Relaxed structures: SiP

In SiP, every Si atom was replaced by Ge, Sn or Pb. Each began in the structure of SiP, and the atoms and the lattice relaxed within its symmetry.

SiP (P-3m1), relaxed in rev-vdW-DF2 (Quantum ESPRESSO):
{"group": "P-3m1", "cell": {"a": 3.549, "c": 7.529}, "sites": [["P", "2d", "1/3", "2/3", 0.2899], ["Si", "2c", 0, 0, 0.1559]]}

SiP (P-3m1), relaxed in LDA (GPAW):
{"group": "P-3m1", "cell": {"a": 3.512, "c": 7.188}, "sites": [["P", "2d", "1/3", "2/3", 0.3005], ["Si", "2c", 0, 0, 0.1617]]}

SiP (P-3m1), relaxed in BEEF-vdW (VASP):
{"group": "P-3m1", "cell": {"a": 3.546, "c": 8.092}, "sites": [["P", "2d", "1/3", "2/3", 0.2679], ["Si", "2c", 0, 0, 0.1448]]}

SiP (P-3m1), relaxed in vdW-DF-cx (SIESTA):
{"group": "P-3m1", "cell": {"a": 3.557, "c": 7.389}, "sites": [["P", "2d", "1/3", "2/3", 0.2979], ["Si", "2c", 0, 0, 0.1594]]}

GeP (P-3m1), relaxed in rev-vdW-DF2 (Quantum ESPRESSO):
{"group": "P-3m1", "cell": {"a": 3.711, "c": 6.802}, "sites": [["Ge", "2c", 0, 0, 0.1829], ["P", "2d", "1/3", "2/3", 0.3362]]}

GeP (P-3m1), relaxed in LDA (GPAW):
{"group": "P-3m1", "cell": {"a": 3.677, "c": 6.433}, "sites": [["Ge", "2c", 0, 0, 0.1902], ["P", "2d", "1/3", "2/3", 0.3509]]}

GeP (P-3m1), relaxed in BEEF-vdW (VASP) (doubtful: it relaxed to a cell whose proportions differ from the given one's by over 8%):
{"group": "P-3m1", "cell": {"a": 3.68, "c": 8.211}, "sites": [["Ge", "2c", 0, 0, 0.1521], ["P", "2d", "1/3", "2/3", 0.2807]]}

GeP (P-3m1), relaxed in r2SCAN+D3(BJ) (VASP) (doubtful: it relaxed to a cell whose proportions differ from the given one's by over 8%):
{"group": "P-3m1", "cell": {"a": 3.632, "c": 7.485}, "sites": [["Ge", "2c", 0, 0, 0.1635], ["P", "2d", "1/3", "2/3", 0.3013]]}

GeP (P-3m1), relaxed in vdW-DF-cx (SIESTA):
{"group": "P-3m1", "cell": {"a": 3.74, "c": 6.63}, "sites": [["Ge", "2c", 0, 0, 0.1882], ["P", "2d", "1/3", "2/3", 0.3477]]}

SnP (P-3m1), relaxed in rev-vdW-DF2 (Quantum ESPRESSO):
{"group": "P-3m1", "cell": {"a": 4.014, "c": 7.285}, "sites": [["P", "2d", "1/3", "2/3", 0.3552], ["Sn", "2c", 0, 0, 0.1978]]}

SnP (P-3m1), relaxed in LDA (GPAW):
{"group": "P-3m1", "cell": {"a": 3.94, "c": 6.977}, "sites": [["P", "2d", "1/3", "2/3", 0.3645], ["Sn", "2c", 0, 0, 0.2015]]}

SnP (P-3m1), relaxed in BEEF-vdW (VASP) (doubtful: it relaxed to a cell whose proportions differ from the given one's by over 8%):
{"group": "P-3m1", "cell": {"a": 4.01, "c": 7.941}, "sites": [["P", "2d", "1/3", "2/3", 0.3269], ["Sn", "2c", 0, 0, 0.1837]]}

SnP (P-3m1), relaxed in r2SCAN+D3(BJ) (VASP):
{"group": "P-3m1", "cell": {"a": 3.959, "c": 7.491}, "sites": [["P", "2d", "1/3", "2/3", 0.3383], ["Sn", "2c", 0, 0, 0.1899]]}

SnP (P-3m1), relaxed in vdW-DF-cx (SIESTA):
{"group": "P-3m1", "cell": {"a": 4.019, "c": 7.178}, "sites": [["P", "2d", "1/3", "2/3", 0.362], ["Sn", "2c", 0, 0, 0.1998]]}

PbP (P-3m1), unstable to distortion according to a learned potential, relaxed in rev-vdW-DF2 (Quantum ESPRESSO):
{"group": "P-3m1", "cell": {"a": 3.395, "c": 9.801}, "sites": [["P", "2d", "1/3", "2/3", 0.4373], ["Pb", "2c", 0, 0, 0.168]]}

PbP (P-3m1), unstable to distortion according to a learned potential, relaxed in LDA (GPAW):
{"group": "P-3m1", "cell": {"a": 3.328, "c": 9.484}, "sites": [["P", "2d", "1/3", "2/3", 0.4355], ["Pb", "2c", 0, 0, 0.1691]]}

PbP (P-3m1), unstable to distortion according to a learned potential, relaxed in BEEF-vdW (VASP) (doubtful: it relaxed to a cell whose proportions differ from the given one's by over 8%):
{"group": "P-3m1", "cell": {"a": 3.379, "c": 10.972}, "sites": [["P", "2d", "1/3", "2/3", 0.4452], ["Pb", "2c", 0, 0, 0.1514]]}

PbP (P-3m1), unstable to distortion according to a learned potential, relaxed in r2SCAN+D3(BJ) (VASP):
{"group": "P-3m1", "cell": {"a": 3.356, "c": 9.766}, "sites": [["P", "2d", "1/3", "2/3", 0.4389], ["Pb", "2c", 0, 0, 0.1661]]}

PbP (P-3m1), unstable to distortion according to a learned potential, relaxed in vdW-DF-cx (SIESTA):
{"group": "P-3m1", "cell": {"a": 3.387, "c": 9.703}, "sites": [["P", "2d", "1/3", "2/3", 0.4357], ["Pb", "2c", 0, 0, 0.1683]]}

GeP (P-3m1), held on the lattice of SiP, relaxed in rev-vdW-DF2 (Quantum ESPRESSO):
{"group": "P-3m1", "cell": {"a": 3.549, "c": 7.529}, "sites": [["Ge", "2c", 0, 0, 0.1645], ["P", "2d", "1/3", "2/3", 0.3112]]}

GeP (P-3m1), held on the lattice of SiP, relaxed in LDA (GPAW):
{"group": "P-3m1", "cell": {"a": 3.512, "c": 7.189}, "sites": [["Ge", "2c", 0, 0, 0.1714], ["P", "2d", "1/3", "2/3", 0.325]]}

GeP (P-3m1), held on the lattice of SiP, relaxed in BEEF-vdW (VASP):
{"group": "P-3m1", "cell": {"a": 3.546, "c": 8.093}, "sites": [["Ge", "2c", 0, 0, 0.1539], ["P", "2d", "1/3", "2/3", 0.2901]]}

GeP (P-3m1), held on the lattice of SiP, relaxed in r2SCAN+D3(BJ) (VASP):
{"group": "P-3m1", "cell": {"a": 3.52, "c": 7.61}, "sites": [["Ge", "2c", 0, 0, 0.1603], ["P", "2d", "1/3", "2/3", 0.3013]]}

GeP (P-3m1), held on the lattice of SiP, relaxed in vdW-DF-cx (SIESTA):
{"group": "P-3m1", "cell": {"a": 3.557, "c": 7.389}, "sites": [["Ge", "2c", 0, 0, 0.1692], ["P", "2d", "1/3", "2/3", 0.3222]]}
